Relaxed structures: BiSbSe2Te

Sheets with different numbers of (100) layers were taken from layered BiSbSe2Te, stacked as in the bulk. Indices refer to the conventional cell of the ordered crystal (C2/m). On the hexagonal axes of the simpler crystal in which Sb and Bi aren't told apart, (100) is of the type {0001}. Each sheet stands free in vacuum, and its atoms and in-plane lattice relaxed.

A sheet of BiSbSe2Te (C2/m), 1 layer, relaxed in PBE+D3(BJ) (GPAW):
10
Lattice="7.1773 0 0 0 4.1321 0 0 0 20.1991" pbc="T T F"
Se 4.685 0 6.459
Se 1.282 2.066 6.506
Sb 2.404 0 8.035
Bi 5.975 2.066 7.981
Te 0 0 10.1
Te 3.589 2.066 10.1
Sb 4.774 0 12.164
Bi 1.203 2.066 12.218
Se 2.492 0 13.74
Se 5.895 2.066 13.693

A sheet of BiSbSe2Te (C2/m), 2 layers, relaxed in PBE+D3(BJ) (GPAW):
20
Lattice="7.1984 0 0 0 4.1465 0 0 0 29.8077" pbc="T T F"
Se 4.697 0 6.451
Se 1.296 2.073 6.506
Sb 2.41 0 8.028
Bi 5.989 2.073 7.959
Te 7.195 0 10.073
Te 3.612 2.073 10.089
Sb 4.791 0 12.146
Bi 1.2 2.073 12.171
Se 2.486 0 13.69
Se 5.928 2.073 13.684
Se 0.085 0 16.124
Se 3.527 2.073 16.118
Bi 4.812 0 17.637
Sb 1.222 2.073 17.662
Te 2.401 0 19.718
Te 6.016 2.073 19.734
Bi 0.023 0 21.848
Sb 3.603 2.073 21.78
Se 4.717 0 23.302
Se 1.316 2.073 23.357
